Relaxed structures: Ge3Sn6C

Hydrostatic pressure was applied to Ge3Sn6C. The atoms and the lattice relaxed at each pressure.

Ge3Sn6C (R3m), relaxed in GAM (VASP):
{"group": "R3m", "cell": {"a": 4.395, "c": 54.445}, "sites": [["C", "3a", 0, 0, 0.1003], ["Ge", "3a", 0, 0, 0.2983], ["Ge", "3a", 0, 0, 0.8504], ["Ge", "3a", 0, 0, 0.8971], ["Sn", "3a", 0, 0, 0.0598], ["Sn", "3a", 0, 0, 0.2479], ["Sn", "3a", 0, 0, 0.445], ["Sn", "3a", 0, 0, 0.4995], ["Sn", "3a", 0, 0, 0.6491], ["Sn", "3a", 0, 0, 0.7027]]}

Ge3Sn6C (R3m), relaxed in HSEsol (our DFT code):
{"group": "R3m", "cell": {"a": 4.2, "c": 52.212}, "sites": [["C", "3a", 0, 0, 0.1012], ["Ge", "3a", 0, 0, 0.2981], ["Ge", "3a", 0, 0, 0.8503], ["Ge", "3a", 0, 0, 0.897], ["Sn", "3a", 0, 0, 0.0598], ["Sn", "3a", 0, 0, 0.2478], ["Sn", "3a", 0, 0, 0.4451], ["Sn", "3a", 0, 0, 0.4993], ["Sn", "3a", 0, 0, 0.6491], ["Sn", "3a", 0, 0, 0.7024]]}

Ge3Sn6C (R3m), relaxed in LDA (CP2K):
{"group": "R3m", "cell": {"a": 4.164, "c": 51.686}, "sites": [["C", "3a", 0, 0, 0.101], ["Ge", "3a", 0, 0, 0.2982], ["Ge", "3a", 0, 0, 0.8501], ["Ge", "3a", 0, 0, 0.897], ["Sn", "3a", 0, 0, 0.0595], ["Sn", "3a", 0, 0, 0.2479], ["Sn", "3a", 0, 0, 0.4452], ["Sn", "3a", 0, 0, 0.4991], ["Sn", "3a", 0, 0, 0.6493], ["Sn", "3a", 0, 0, 0.7026]]}

Ge3Sn6C (R3m), at 1.5 GPa, relaxed in r2SCAN (our DFT code):
{"group": "R3m", "cell": {"a": 4.209, "c": 52.391}, "sites": [["C", "3a", 0, 0, 0.8986], ["Ge", "3a", 0, 0, 0.1031], ["Ge", "3a", 0, 0, 0.1496], ["Ge", "3a", 0, 0, 0.7021], ["Sn", "3a", 0, 0, 0.2977], ["Sn", "3a", 0, 0, 0.351], ["Sn", "3a", 0, 0, 0.5007], ["Sn", "3a", 0, 0, 0.5549], ["Sn", "3a", 0, 0, 0.7522], ["Sn", "3a", 0, 0, 0.9401]]}

Ge3Sn6C (R3m), at 1.5 GPa, relaxed in PBEsol (our DFT code):
{"group": "R3m", "cell": {"a": 4.184, "c": 52.404}, "sites": [["C", "3a", 0, 0, 0.1016], ["Ge", "3a", 0, 0, 0.298], ["Ge", "3a", 0, 0, 0.8503], ["Ge", "3a", 0, 0, 0.8967], ["Sn", "3a", 0, 0, 0.0602], ["Sn", "3a", 0, 0, 0.248], ["Sn", "3a", 0, 0, 0.4449], ["Sn", "3a", 0, 0, 0.4988], ["Sn", "3a", 0, 0, 0.6492], ["Sn", "3a", 0, 0, 0.7023]]}

Ge3Sn6C (R3m), at 1.5 GPa, relaxed in HSE06 (our DFT code):
{"group": "R3m", "cell": {"a": 4.205, "c": 52.308}, "sites": [["C", "3a", 0, 0, 0.8987], ["Ge", "3a", 0, 0, 0.103], ["Ge", "3a", 0, 0, 0.1497], ["Ge", "3a", 0, 0, 0.702], ["Sn", "3a", 0, 0, 0.2976], ["Sn", "3a", 0, 0, 0.3509], ["Sn", "3a", 0, 0, 0.5008], ["Sn", "3a", 0, 0, 0.5549], ["Sn", "3a", 0, 0, 0.7522], ["Sn", "3a", 0, 0, 0.9401]]}

Ge3Sn6C (R3m), at 1.5 GPa, relaxed in HSEsol (our DFT code):
{"group": "R3m", "cell": {"a": 4.165, "c": 51.884}, "sites": [["C", "3a", 0, 0, 0.1015], ["Ge", "3a", 0, 0, 0.298], ["Ge", "3a", 0, 0, 0.8503], ["Ge", "3a", 0, 0, 0.8969], ["Sn", "3a", 0, 0, 0.0599], ["Sn", "3a", 0, 0, 0.2478], ["Sn", "3a", 0, 0, 0.4451], ["Sn", "3a", 0, 0, 0.4991], ["Sn", "3a", 0, 0, 0.6492], ["Sn", "3a", 0, 0, 0.7023]]}

Ge3Sn6C (R3m), at 1.5 GPa, relaxed in LDA (CP2K):
{"group": "R3m", "cell": {"a": 4.128, "c": 51.317}, "sites": [["C", "3a", 0, 0, 0.8988], ["Ge", "3a", 0, 0, 0.103], ["Ge", "3a", 0, 0, 0.1499], ["Ge", "3a", 0, 0, 0.7018], ["Sn", "3a", 0, 0, 0.2975], ["Sn", "3a", 0, 0, 0.3507], ["Sn", "3a", 0, 0, 0.501], ["Sn", "3a", 0, 0, 0.5548], ["Sn", "3a", 0, 0, 0.7521], ["Sn", "3a", 0, 0, 0.9404]]}

Ge3Sn6C (R3m), at 3 GPa, relaxed in r2SCAN (our DFT code):
{"group": "R3m", "cell": {"a": 4.175, "c": 52.065}, "sites": [["C", "3a", 0, 0, 0.1016], ["Ge", "3a", 0, 0, 0.2979], ["Ge", "3a", 0, 0, 0.8504], ["Ge", "3a", 0, 0, 0.8969], ["Sn", "3a", 0, 0, 0.06], ["Sn", "3a", 0, 0, 0.2478], ["Sn", "3a", 0, 0, 0.4452], ["Sn", "3a", 0, 0, 0.4992], ["Sn", "3a", 0, 0, 0.649], ["Sn", "3a", 0, 0, 0.7022]]}

Ge3Sn6C (R3m), at 3 GPa, relaxed in PBEsol (our DFT code):
{"group": "R3m", "cell": {"a": 4.148, "c": 52.078}, "sites": [["C", "3a", 0, 0, 0.8982], ["Ge", "3a", 0, 0, 0.1033], ["Ge", "3a", 0, 0, 0.1497], ["Ge", "3a", 0, 0, 0.7021], ["Sn", "3a", 0, 0, 0.2978], ["Sn", "3a", 0, 0, 0.3507], ["Sn", "3a", 0, 0, 0.5013], ["Sn", "3a", 0, 0, 0.5551], ["Sn", "3a", 0, 0, 0.752], ["Sn", "3a", 0, 0, 0.9397]]}

Ge3Sn6C (R3m), at 3 GPa, relaxed in HSE06 (our DFT code):
{"group": "R3m", "cell": {"a": 4.171, "c": 51.992}, "sites": [["C", "3a", 0, 0, 0.8985], ["Ge", "3a", 0, 0, 0.1031], ["Ge", "3a", 0, 0, 0.1498], ["Ge", "3a", 0, 0, 0.702], ["Sn", "3a", 0, 0, 0.2977], ["Sn", "3a", 0, 0, 0.3509], ["Sn", "3a", 0, 0, 0.5009], ["Sn", "3a", 0, 0, 0.5549], ["Sn", "3a", 0, 0, 0.7522], ["Sn", "3a", 0, 0, 0.94]]}

Ge3Sn6C (R3m), at 3 GPa, relaxed in HSEsol (our DFT code):
{"group": "R3m", "cell": {"a": 4.134, "c": 51.569}, "sites": [["C", "3a", 0, 0, 0.8984], ["Ge", "3a", 0, 0, 0.1031], ["Ge", "3a", 0, 0, 0.1498], ["Ge", "3a", 0, 0, 0.7021], ["Sn", "3a", 0, 0, 0.2978], ["Sn", "3a", 0, 0, 0.3508], ["Sn", "3a", 0, 0, 0.5009], ["Sn", "3a", 0, 0, 0.5549], ["Sn", "3a", 0, 0, 0.7522], ["Sn", "3a", 0, 0, 0.94]]}

Ge3Sn6C (R3m), at 3 GPa, relaxed in LDA (CP2K):
{"group": "R3m", "cell": {"a": 4.097, "c": 50.989}, "sites": [["C", "3a", 0, 0, 0.8986], ["Ge", "3a", 0, 0, 0.1031], ["Ge", "3a", 0, 0, 0.1499], ["Ge", "3a", 0, 0, 0.7019], ["Sn", "3a", 0, 0, 0.2976], ["Sn", "3a", 0, 0, 0.3507], ["Sn", "3a", 0, 0, 0.5011], ["Sn", "3a", 0, 0, 0.5548], ["Sn", "3a", 0, 0, 0.7521], ["Sn", "3a", 0, 0, 0.9404]]}

Ge3Sn6C (R3m), at 6 GPa, relaxed in r2SCAN (our DFT code):
{"group": "R3m", "cell": {"a": 4.115, "c": 51.509}, "sites": [["C", "3a", 0, 0, 0.102], ["Ge", "3a", 0, 0, 0.2978], ["Ge", "3a", 0, 0, 0.8503], ["Ge", "3a", 0, 0, 0.8967], ["Sn", "3a", 0, 0, 0.0601], ["Sn", "3a", 0, 0, 0.2478], ["Sn", "3a", 0, 0, 0.4452], ["Sn", "3a", 0, 0, 0.499], ["Sn", "3a", 0, 0, 0.6491], ["Sn", "3a", 0, 0, 0.702]]}

Ge3Sn6C (R3m), at 6 GPa, relaxed in PBEsol (our DFT code):
{"group": "R3m", "cell": {"a": 4.087, "c": 51.518}, "sites": [["C", "3a", 0, 0, 0.8978], ["Ge", "3a", 0, 0, 0.1035], ["Ge", "3a", 0, 0, 0.1498], ["Ge", "3a", 0, 0, 0.7022], ["Sn", "3a", 0, 0, 0.298], ["Sn", "3a", 0, 0, 0.3507], ["Sn", "3a", 0, 0, 0.5015], ["Sn", "3a", 0, 0, 0.5551], ["Sn", "3a", 0, 0, 0.752], ["Sn", "3a", 0, 0, 0.9395]]}

Ge3Sn6C (R3m), at 6 GPa, relaxed in GAM (VASP):
{"group": "R3m", "cell": {"a": 4.214, "c": 52.578}, "sites": [["C", "3a", 0, 0, 0.1015], ["Ge", "3a", 0, 0, 0.298], ["Ge", "3a", 0, 0, 0.8502], ["Ge", "3a", 0, 0, 0.8968], ["Sn", "3a", 0, 0, 0.0602], ["Sn", "3a", 0, 0, 0.2478], ["Sn", "3a", 0, 0, 0.4451], ["Sn", "3a", 0, 0, 0.499], ["Sn", "3a", 0, 0, 0.6491], ["Sn", "3a", 0, 0, 0.7023]]}

Ge3Sn6C (R3m), at 6 GPa, relaxed in r2SCAN+SOC (our DFT code):
{"group": "R3m", "cell": {"a": 4.114, "c": 51.502}, "sites": [["C", "3a", 0, 0, 0.102], ["Ge", "3a", 0, 0, 0.2978], ["Ge", "3a", 0, 0, 0.8503], ["Ge", "3a", 0, 0, 0.8967], ["Sn", "3a", 0, 0, 0.0601], ["Sn", "3a", 0, 0, 0.2479], ["Sn", "3a", 0, 0, 0.4451], ["Sn", "3a", 0, 0, 0.4989], ["Sn", "3a", 0, 0, 0.6491], ["Sn", "3a", 0, 0, 0.702]]}

Ge3Sn6C (R3m), at 6 GPa, relaxed in HSE06 (our DFT code):
{"group": "R3m", "cell": {"a": 4.113, "c": 51.435}, "sites": [["C", "3a", 0, 0, 0.1019], ["Ge", "3a", 0, 0, 0.2979], ["Ge", "3a", 0, 0, 0.8502], ["Ge", "3a", 0, 0, 0.8968], ["Sn", "3a", 0, 0, 0.0601], ["Sn", "3a", 0, 0, 0.2478], ["Sn", "3a", 0, 0, 0.4451], ["Sn", "3a", 0, 0, 0.4989], ["Sn", "3a", 0, 0, 0.6492], ["Sn", "3a", 0, 0, 0.7021]]}

Ge3Sn6C (R3m), at 6 GPa, relaxed in HSEsol (our DFT code):
{"group": "R3m", "cell": {"a": 4.078, "c": 51.08}, "sites": [["C", "3a", 0, 0, 0.898], ["Ge", "3a", 0, 0, 0.1033], ["Ge", "3a", 0, 0, 0.1498], ["Ge", "3a", 0, 0, 0.7022], ["Sn", "3a", 0, 0, 0.2979], ["Sn", "3a", 0, 0, 0.3508], ["Sn", "3a", 0, 0, 0.5011], ["Sn", "3a", 0, 0, 0.5549], ["Sn", "3a", 0, 0, 0.7521], ["Sn", "3a", 0, 0, 0.9398]]}

Ge3Sn6C (R3m), at 6 GPa, relaxed in LDA (CP2K):
{"group": "R3m", "cell": {"a": 4.04, "c": 50.468}, "sites": [["C", "3a", 0, 0, 0.1017], ["Ge", "3a", 0, 0, 0.298], ["Ge", "3a", 0, 0, 0.8501], ["Ge", "3a", 0, 0, 0.8968], ["Sn", "3a", 0, 0, 0.0598], ["Sn", "3a", 0, 0, 0.2479], ["Sn", "3a", 0, 0, 0.4453], ["Sn", "3a", 0, 0, 0.4988], ["Sn", "3a", 0, 0, 0.6493], ["Sn", "3a", 0, 0, 0.7023]]}
